LaAu2ZnGa (I-4m2)

This crystal was derived from SrAu2ZnGa (I-4m2) by replacing Sr by La.

The geometry is from r2SCAN (our DFT code, 500 eV cutoff) under symmetry constraints. Values from PBEsol (our DFT code) follow a separate relaxation.

Computing times, on virtual CPUs of a shared AMD EPYC server
Method | k-points | One run
r2SCAN (our DFT code) | 9×9×9 | 54 s on 1 CPU
r2SCAN (VASP) | 9×9×9 | not given
PBEsol (our DFT code) | 9×9×9 | 39 s on 1 CPU
r2SCAN+D3(BJ) (VASP) | 9×9×9 | not given
TM (VASP) | 9×9×9 | not given
HSE06 (our DFT code) | 7×7×7 | 65 s on 4 CPUs
HSE12s (our DFT code) | 7×7×7 | 68 s on 4 CPUs
One run is the wall time to compute the 5-atom cell from scratch, at fixed geometry with those k-points, plus any analysis of its bands, orbitals and charges, which differs between methods.

The plasma energy is the unscreened one, from the bands' slopes on the Fermi surface, which was sampled on a fine grid of its own, and not on the k-mesh. It is not the plasmon's energy, which is shifted by transitions between bands. Among metals that have been measured, Drude fits to optical data mostly come within 10% of such values for simple and noble metals. They are up to about 40% lower for transition metals and their compounds, and lower still for strongly correlated ones. The mean over directions is a root mean square. Spin-orbit coupling can matter with Au: in tests on metals with 5d elements, it lowered the plasma energy by 5% typically and 17% at most. The product ρλ of resistivity and mean free path follows from the Fermi surface alone, which was sampled on a fine grid of its own, and not on the k-mesh. It assumes one mean free path λ for all electrons, and gives neither ρ nor λ by itself. The smaller it is, the less resistivity a thin film's or wire's surfaces add. As a guide to real films it is rough: among metals that have been measured, fits to resistivity against thickness match it for some, and are larger for most, at times tenfold. The mean over directions is a harmonic one, and can be far from the value in any one direction: here the values in the basal plane and along c differ by a factor of up to 2.2. Spin-orbit coupling can matter with Au: in tests on W and Pt, it raised ρλ by 10 to 25%.

data_LaAu2ZnGa
_symmetry_space_group_name_H-M 'I-4m2'
_symmetry_Int_Tables_number 119
_cell_length_a 4.351
_cell_length_b 4.351
_cell_length_c 11.095
_cell_angle_alpha 90
_cell_angle_beta 90
_cell_angle_gamma 90
loop_
_atom_site_label
_atom_site_fract_x
_atom_site_fract_y
_atom_site_fract_z
Zn1 0 0.5 0.25
Ga1 0.5 0 0.25
La1 0 0 0
Au1 0 0 0.3766

At 0 K, local-orbital vdW-DF-cx in the program SIESTA finds no imaginary vibration at the zone centre.

Formation energy (eV/atom): r2SCAN gives −0.674, PBEsol gives −0.613
Volume per atom (Å³): r2SCAN gives 21.00, PBEsol gives 20.49
Drude plasma energy (mean over directions), in eV: r2SCAN gives 5.24, PBEsol gives 5.22
Resistivity times mean free path, ρλ (mean over directions), in 10⁻¹⁶ Ω m²: r2SCAN gives 11.4, PBEsol gives 11.1

It has no band gap in r2SCAN. It has none in HSE06 or HSE12s either.